W2Mn4GeSi (P4/mmm)

This crystal was built from V2Mn4GeSi (P4/mmm) by rearranging the Si and V atoms into a pattern of space group P4/mmm, then replacing V by W.

The geometry is from PBEsol (our DFT code, 420 eV cutoff) under symmetry constraints. Values from the hybrid HSE06 (our DFT code), the machine-learned potential PET-OMat-S and r2SCAN (our DFT code) follow a separate relaxation.

Computing times, on virtual CPUs of a shared AMD EPYC server
Method | k-points | One run
PBEsol (our DFT code) | 9×9×7 | 31 s on 1 CPU
r2SCAN (our DFT code) | 9×9×7 | 27 s on 1 CPU
HSE12 (our DFT code) | 7×7×6 | 54 s on 4 CPUs
HSE06 (our DFT code) | 7×7×6 | 39 s on 4 CPUs
RPA@r2SCAN (VASP) | n/a | not given
PET-OMat-S | n/a | under 1 s on 1 CPU
One run is the wall time to compute the 8-atom cell from scratch, at fixed geometry with those k-points, plus any analysis of its bands, orbitals and charges, which differs between methods. The RPA's time for a cell covers about twenty starts of its program, on the primitive cell and several k-meshes, which count as one run.

The properties listed below are for a state with no moment on Mn. The formation energy's elemental references include antiferromagnetic fcc Mn. HSE06 tends to make a metal's bands too wide and its moments too large, so a GGA is often nearer to measurement. The density of states is a broadened average over interpolated bands, and can be 20% or more from the value at the Fermi level itself.

The crystal is tetragonal (P4/mmm). Its primitive cell in extended XYZ format, in Å:
8
Lattice="4.1564 0 0 0 4.1564 0 0 0 5.6213" pbc="T T T"
W 2.078 2.078 0
W 0 0 0
Si 2.078 2.078 2.811
Mn 0 2.078 1.454
Mn 0 2.078 4.168
Mn 2.078 0 1.454
Mn 2.078 0 4.168
Ge 0 0 2.811

Property | Method and value
Formation energy (eV/atom) | PBEsol gives −0.194, HSE06 gives 0.686, PET-OMat-S gives −0.160, r2SCAN gives 0.068
Volume per atom (Å³) | PBEsol gives 12.14, HSE06 gives 12.15, PET-OMat-S gives 12.56, r2SCAN gives 12.27
Bulk modulus (GPa) | PBEsol gives 277, HSE06 gives 284, PET-OMat-S gives 256, r2SCAN gives 275
Density of states at E_F (states/eV per atom) | PBEsol gives 0.45, HSE06 gives 0.12, r2SCAN gives 0.29
Shear modulus (GPa) | PBEsol gives 118, HSE06 gives 142, PET-OMat-S gives 105, r2SCAN gives 130
Debye temperature from elasticity (K) | PBEsol gives 460, HSE06 gives 501, PET-OMat-S gives 437, r2SCAN gives 481

It has no band gap in PBEsol, and the states at the Fermi level are mainly Mn d and W d. It has none in HSE12 or HSE06 either.

At 0 K, PBEsol finds no imaginary vibration at the zone centre. The RPA's numerical error is about 5 meV per atom in a crystal with a clear gap and 15 in one without, or at times three times that, so it doesn't resolve smaller differences. Its formation energies count from magnetic elements whose own energies can be 0.1 to 0.2 eV per atom off. In RPA@r2SCAN (VASP), at the PBEsol geometry and so with some strain energy, this crystal's formation energy from the elements is −0.086 eV/atom.